Relaxed structures: CaBi2O4

In CaBi2O4, every Ca atom was replaced by Mg, Sr or Ba. Each began in the structure of CaBi2O4, and the atoms and the lattice relaxed within its symmetry.

MgBi2O4 (C2/m), relaxed in r2SCAN:
{"group": "C2/m", "cell": {"a": 10.306, "b": 3.365, "c": 6.701, "beta": 115.17}, "sites": [["Bi", "4i", 0.2051, 0, 0.2265], ["Mg", "2c", 0, 0, 0.5], ["O", "4i", 0.1221, 0.5, 0.4498], ["O", "4i", 0.1679, 0, 0.8056]]}

SrBi2O4 (C2/m), relaxed in r2SCAN:
{"group": "C2/m", "cell": {"a": 11.916, "b": 3.624, "c": 6.592, "beta": 111.78}, "sites": [["Bi", "4i", 0.2172, 0, 0.231], ["O", "4i", 0.1376, 0.5, 0.4598], ["O", "4i", 0.1915, 0, 0.8306], ["Sr", "2c", 0, 0, 0.5]]}

SrBi2O4 (C2/m), relaxed in PBEsol:
{"group": "C2/m", "cell": {"a": 11.888, "b": 3.592, "c": 6.536, "beta": 110.59}, "sites": [["Bi", "4i", 0.2197, 0, 0.2345], ["O", "4i", 0.1363, 0.5, 0.4524], ["O", "4i", 0.1854, 0, 0.8295], ["Sr", "2c", 0, 0, 0.5]]}

BaBi2O4 (C2/m), unstable to distortion according to a learned potential, relaxed in r2SCAN:
{"group": "C2/m", "cell": {"a": 12.618, "b": 3.803, "c": 6.434, "beta": 112.18}, "sites": [["Ba", "2c", 0, 0, 0.5], ["Bi", "4i", 0.2168, 0, 0.2255], ["O", "4i", 0.1415, 0.5, 0.4676], ["O", "4i", 0.2071, 0, 0.8412]]}

BaBi2O4 (C2/m), unstable to distortion according to a learned potential, relaxed in PBEsol:
{"group": "C2/m", "cell": {"a": 12.611, "b": 3.669, "c": 6.486, "beta": 109.34}, "sites": [["Ba", "2c", 0, 0, 0.5], ["Bi", "4i", 0.2239, 0, 0.2379], ["O", "4i", 0.1423, 0.5, 0.4521], ["O", "4i", 0.1905, 0, 0.833]]}

SrBi2O4 (C2/m), held on the lattice of CaBi2O4, relaxed in r2SCAN:
{"group": "C2/m", "cell": {"a": 11.24, "b": 3.518, "c": 6.653, "beta": 112.83}, "sites": [["Bi", "4i", 0.2057, 0, 0.2243], ["O", "4i", 0.1416, 0.5, 0.4577], ["O", "4i", 0.1933, 0, 0.8324], ["Sr", "2c", 0, 0, 0.5]]}

SrBi2O4 (C2/m), held on the lattice of CaBi2O4, relaxed in PBEsol:
{"group": "C2/m", "cell": {"a": 11.214, "b": 3.5, "c": 6.583, "beta": 111.98}, "sites": [["Bi", "4i", 0.2071, 0, 0.2255], ["O", "4i", 0.1402, 0.5, 0.4525], ["O", "4i", 0.1887, 0, 0.8324], ["Sr", "2c", 0, 0, 0.5]]}
